Orthorhombic Ba3As2Si2 from first principles

This crystal was derived from Ba3Ge2Si2 (Immm) by replacing Ge by As.

We optimised the atoms and lattice with plane-wave r2SCAN in VASP, keeping the symmetry. For comparison we relaxed it with PBEsol (GPAW) and the machine-learned potential PET-OMat-S.

Computing times, on virtual CPUs of a shared Intel Xeon server
Method | k-points | One run
r2SCAN (VASP) | 10×10×10 | not given
PBEsol (GPAW) | 10×10×10 | 8.7 min on 8 CPUs
PET-OMat-S | n/a | under 1 s on 1 CPU
One run is the wall time to compute the 7-atom cell from scratch, at fixed geometry with those k-points, plus any analysis of its bands, orbitals and charges, which differs between methods.

A machine-learned potential finds that this structure, once disturbed, distorts and gains at least 34 meV per atom. The density of states is a broadened average over interpolated bands, and can be 20% or more from the value at the Fermi level itself.

Formation energy (eV/atom): r2SCAN gives −0.748, PBEsol gives −0.661, PET-OMat-S gives −0.609
Volume per atom (Å³): r2SCAN gives 30.18, PBEsol gives 29.04, PET-OMat-S gives 30.74
Density of states at E_F (states/eV per atom): r2SCAN gives 0.51, PBEsol gives 0.60

It has no band gap in r2SCAN, and the states at the Fermi level are mainly As p, Si p and Ba d.

At 0 K, PET-OMat-S finds it unstable, with imaginary vibration at the zone centre (down to 32i cm⁻¹).

{"space_group": "Immm (No. 71)", "abc_angstrom": [4.651, 4.896, 18.555], "angles": [90, 90, 90], "sites": [["Si", "4i", 0, 0, 0.4331], ["As", "4j", 0, 0.5, 0.1298], ["Ba", "2a", 0, 0, 0], ["Ba", "4j", 0.5, 0, 0.1828]]}